Na2CaZrO4 (P1)

Na2CaZrO4 was built from Na2SrZrO4 (C2/m; itself made from NaScO2 by substitution) by replacing Sr by Ca, then rearranging the Ca and Zr atoms into a pattern of space group P1.

PBEsol: plane-wave DFT (VASP), gave the structure
HSE06: hybrid DFT (VASP), at the PBEsol geometry

Computing times, on virtual CPUs of a shared server
Method | k-points | One run
PBEsol (VASP) | 4×3×3 | 4 min on 6 CPUs
r2SCAN (VASP) | 4×3×3 | 4.9 min on 16 CPUs
HSE06 (VASP) | 2×2×2 | 10 min on 16 CPUs
One run is the wall time to compute the 24-atom cell from scratch, at fixed geometry with those k-points, plus any analysis of its bands, orbitals and charges, which differs between methods.

Property | Method and value
Band gap (eV) | PBEsol gives 3.42, HSE06 gives 5.01
Formation energy (eV/atom) | PBEsol gives −2.723
Volume per atom (Å³) | PBEsol gives 12.92

In PBEsol the gap is nearly direct in this ordered cell; the valence edge is mainly O p; the conduction edge is mainly Zr d.

At 0 K, the machine-learned potential MACE-MPA-0+D3(BJ) finds no imaginary vibration in a supercell of 48 atoms. In PBEsol another ordering, of space group P-1, lies 20 meV/atom lower.

The crystal is triclinic (P1). Its primitive cell in fractional coordinates:
a, b, c = 6.57, 7.451, 7.452 Å; α, β, γ = 96.49°, 116.14°, 102.73°
O 0.3882 0.0428 0.2523
O 0.354 0.3407 0.5421
O 0.3366 0.666 0.8844
O 0.1054 0.6328 0.4312
O 0.112 0.9592 0.7447
O 0.1506 0.3353 0.1301
O 0.8813 0.6667 0.8849
O 0.8854 0.0422 0.2526
O 0.8656 0.3508 0.5524
O 0.6439 0.3311 0.127
O 0.6431 0.6327 0.433
O 0.6318 0.9962 0.7638
Na 0.2502 0.332 0.8318
Na 0.2516 0.6714 0.1668
Na 0.2546 0.999 0.5025
Na 0.7481 0.9992 0.5034
Na 0.7472 0.3289 0.8318
Na 0.7491 0.6684 0.1651
Ca 0.5024 0.6762 0.6668
Ca 0.5003 0.9984 0.9959
Ca 0.9949 0.9979 0.9961
Zr 0.4984 0.3298 0.3343
Zr 0.0005 0.3304 0.3336
Zr 0.0047 0.672 0.6737